Zn7Al (Fm-3m)

Zn7Al was derived from In7Al (Fm-3m) by replacing In by Zn.

We optimised the atoms and lattice with plane-wave r2SCAN in our DFT code, keeping the symmetry. For comparison we relaxed it with PBEsol (our DFT code), the machine-learned potential PET-MAD-S 1.6 and LAK (VASP).

Computing times, on virtual CPUs of a shared AMD EPYC server
Method | k-points | One run
r2SCAN (our DFT code) | 7×7×7 | 16 s on 1 CPU
r2SCAN (VASP) | 7×7×7 | not given
PBEsol (our DFT code) | 7×7×7 | 9.9 s on 1 CPU
LAK (VASP) | 7×7×7 | not given
r2SCAN-L (VASP) | 7×7×7 | not given
HSE06 (our DFT code) | 6×6×6 | 49 s on 4 CPUs
PET-MAD-S 1.6 | n/a | under 1 s on 1 CPU
One run is the wall time to compute the 8-atom cell from scratch, at fixed geometry with those k-points, plus any analysis of its bands, orbitals and charges, which differs between methods.

The density of states is a broadened average over interpolated bands, and can be 20% or more from the value at the Fermi level itself.

Property | Method and value
Formation energy (eV/atom) | r2SCAN gives 0.036, PBEsol gives 0.025, PET-MAD-S 1.6 gives 0.015, LAK gives 0.045
Volume per atom (Å³) | r2SCAN gives 14.59, PBEsol gives 14.45, PET-MAD-S 1.6 gives 14.55, LAK gives 15.41
Bulk modulus (GPa) | PBEsol gives 87, PET-MAD-S 1.6 gives 73
Density of states at E_F (states/eV per atom) | r2SCAN gives 0.26, PBEsol gives 0.28, LAK gives 0.26
Shear modulus (GPa) | PBEsol gives 30, PET-MAD-S 1.6 gives 17
Debye temperature from elasticity (K) | PBEsol gives 287, PET-MAD-S 1.6 gives 215
Highest phonon at Γ (cm⁻¹) | PET-MAD-S 1.6 gives 261

It has no band gap in r2SCAN, and the states at the Fermi level are mainly Zn p and Zn s. It has none in HSE06 either.

At 0 K, PBEsol finds no imaginary vibration at the zone centre. In r2SCAN it is unstable against its elements.

data_Zn7Al
_symmetry_space_group_name_H-M 'Fm-3m'
_symmetry_Int_Tables_number 225
_cell_length_a 7.758
_cell_length_b 7.758
_cell_length_c 7.758
_cell_angle_alpha 90
_cell_angle_beta 90
_cell_angle_gamma 90
loop_
_atom_site_label
_atom_site_fract_x
_atom_site_fract_y
_atom_site_fract_z
Al1 0 0 0.5
Zn1 0 0 0
Zn2 0 0.25 0.25